Tl2CoP2O7 (P-421m)

The starting structure is that of K2CuP2O7 (P21212), with Cu replaced by Co, and K replaced by Tl.

Method
VASP relaxed the atoms and the lattice in PBE+U, with PBE PAW potentials (O, P, Co, Tl_d), a 520 eV cutoff, Gaussian smearing of 0.05 eV, U = 3.32 eV on Co d and 3×3×4 k-points along the computed cell's own vectors. r2SCAN was run once at that geometry, with no U, from the same starting spins. The spins are collinear and spin–orbit coupling is left out, so no moment has an orbital part. An atom's moment is the part within a sphere round it, so the atoms' moments needn't add up to the cell's. In a test, such moments on V to Ni lay typically 0.2 to 0.4 μB from measured ordered moments. In a test, a search of spin orders like the one below ended with antiparallel spins for three in four known antiferromagnets, and with parallel ones for seven in eight ferromagnets.

Computing times, on virtual CPUs of a shared server
Method | k-points | Work | Runs | Total CPU time
PBE+U (VASP) | 3×3×4 | 1 cell of 24 atoms, relaxed | 5 | 96 min
r2SCAN (VASP) | 3×3×4 | 1 cell of 24 atoms, fixed geometry | 1 | 57 min
A total includes any relaxation, mostly from another method's geometry, and further runs for band edges, spin states, other properties or references, whose cells and meshes can differ.

The PBE+U formation energy is against the pure elements, each relaxed by the same method but with no U on Co. It includes the fitted corrections of Wang et al. (2021) that the Materials Project uses: −0.687 eV for each O and −1.638 eV for each Co. In a test on known compounds, such values lay typically 0.05 eV per atom from measured enthalpies, and over 0.18 in one case of ten. It doesn't show whether the crystal is stable against other compounds.

Structure
The crystal is tetragonal (P-421m). Its 24-atom cell in JSON:
{"lattice_angstrom": [[8.0727, 0.0, 0.0], [0.0, 8.0727, 0.0], [0.0, 0.0, 6.1177]], "species": ["O", "O", "O", "O", "O", "O", "O", "O", "O", "O", "O", "O", "O", "O", "P", "P", "P", "P", "Co", "Co", "Tl", "Tl", "Tl", "Tl"], "fractional": [[0.0, 0.5, 0.6289], [0.5, 0.0, 0.3711], [0.7016, 0.4213, 0.6549], [0.2016, 0.0787, 0.3451], [0.2984, 0.5787, 0.6549], [0.7984, 0.9213, 0.3451], [0.4213, 0.2984, 0.3451], [0.9213, 0.2016, 0.6549], [0.5787, 0.7016, 0.3451], [0.0787, 0.7984, 0.6549], [0.139, 0.639, 0.2952], [0.639, 0.861, 0.7048], [0.861, 0.361, 0.2952], [0.361, 0.139, 0.7048], [0.1356, 0.6356, 0.5424], [0.6356, 0.8644, 0.4576], [0.8644, 0.3644, 0.5424], [0.3644, 0.1356, 0.4576], [0.5, 0.5, 0.5], [0.0, 0.0, 0.5], [0.835, 0.665, 0.0305], [0.335, 0.835, 0.9695], [0.165, 0.335, 0.0305], [0.665, 0.165, 0.9695]]}

Spin moments in μB, in the same order of atoms:
PBE+U: 0.00 0.00 0.03 −0.03 0.03 −0.03 0.03 −0.03 0.03 −0.03 0.00 0.00 0.00 0.00 0.00 0.00 0.00 0.00 2.73 −2.73 0.00 0.00 0.00 0.00
r2SCAN: 0.00 0.00 0.04 −0.04 0.04 −0.04 0.04 −0.04 0.04 −0.04 0.00 0.00 0.00 0.00 0.00 0.00 0.00 0.00 2.69 −2.69 0.00 0.00 0.00 0.00

Results
Property | Method and value
Net spin moment of the 24-atom cell | PBE+U gives 0.00 μB, r2SCAN gives 0.00 μB
Formation energy | PBE+U gives −2.166 eV/atom
Volume | PBE+U gives 16.61 Å³ per atom

In PBE+U the state given has antiparallel spins that cancel, and a gap at the computed k-points. Its spins started with sizes of 4 μB on Co. The crystal was first relaxed from a start with parallel spins, and one other pattern of signs was then tried at that geometry. That lay 5 meV per atom of Co below the first state, so it was relaxed in its turn and is the one given. The first had parallel spins, with a net moment of 6.00 μB for this cell. So small a difference leaves the true order open. The relaxation kept the symmetry of the atoms and their starting spins. Any distortions of under 0.02 Å were then averaged out. The crystal started in the space group P21212 and ended in P-421m. That change may belong to this one state at 0 K, and need not be seen in a sample.